Relaxed structures: GeTe

In GeTe, every Ge atom was replaced by Zn, Sn or Pb. Each began in the structure of GeTe, and the atoms and the lattice relaxed within its symmetry.

GeTe (Fm-3m), unstable to distortion according to a learned potential, relaxed in PW91 (Quantum ESPRESSO):
{"group": "Fm-3m", "cell": {"a": 6.011}, "sites": [["Ge", "4a", 0, 0, 0], ["Te", "4b", 0, 0, 0.5]]}

GeTe (Fm-3m), unstable to distortion according to a learned potential, relaxed in SCAN (GPAW):
{"group": "Fm-3m", "cell": {"a": 5.921}, "sites": [["Ge", "4a", 0, 0, 0], ["Te", "4b", 0, 0, 0.5]]}

GeTe (Fm-3m), unstable to distortion according to a learned potential, relaxed in WC (SIESTA):
{"group": "Fm-3m", "cell": {"a": 5.946}, "sites": [["Ge", "4a", 0, 0, 0], ["Te", "4b", 0, 0, 0.5]]}

ZnTe (Fm-3m), unstable to distortion according to a learned potential, relaxed in WC (SIESTA):
{"group": "Fm-3m", "cell": {"a": 5.646}, "sites": [["Te", "4b", 0, 0, 0.5], ["Zn", "4a", 0, 0, 0]]}

SnTe (Fm-3m), relaxed in SCAN (GPAW):
{"group": "Fm-3m", "cell": {"a": 6.333}, "sites": [["Sn", "4a", 0, 0, 0], ["Te", "4b", 0, 0, 0.5]]}

PbTe (Fm-3m), relaxed in PW91 (Quantum ESPRESSO):
{"group": "Fm-3m", "cell": {"a": 6.555}, "sites": [["Pb", "4a", 0, 0, 0], ["Te", "4b", 0, 0, 0.5]]}

PbTe (Fm-3m), relaxed in SCAN (GPAW):
{"group": "Fm-3m", "cell": {"a": 6.486}, "sites": [["Pb", "4a", 0, 0, 0], ["Te", "4b", 0, 0, 0.5]]}

SnTe (Fm-3m), held on the lattice of GeTe, relaxed in r2SCAN (VASP):
{"group": "Fm-3m", "cell": {"a": 5.973}, "sites": [["Sn", "4a", 0, 0, 0], ["Te", "4b", 0, 0, 0.5]]}

SnTe (Fm-3m), held on the lattice of GeTe, relaxed in SCAN (GPAW):
{"group": "Fm-3m", "cell": {"a": 5.923}, "sites": [["Sn", "4a", 0, 0, 0], ["Te", "4b", 0, 0, 0.5]]}

SnTe (Fm-3m), held on the lattice of GeTe, relaxed in WC (SIESTA):
{"group": "Fm-3m", "cell": {"a": 5.949}, "sites": [["Sn", "4a", 0, 0, 0], ["Te", "4b", 0, 0, 0.5]]}
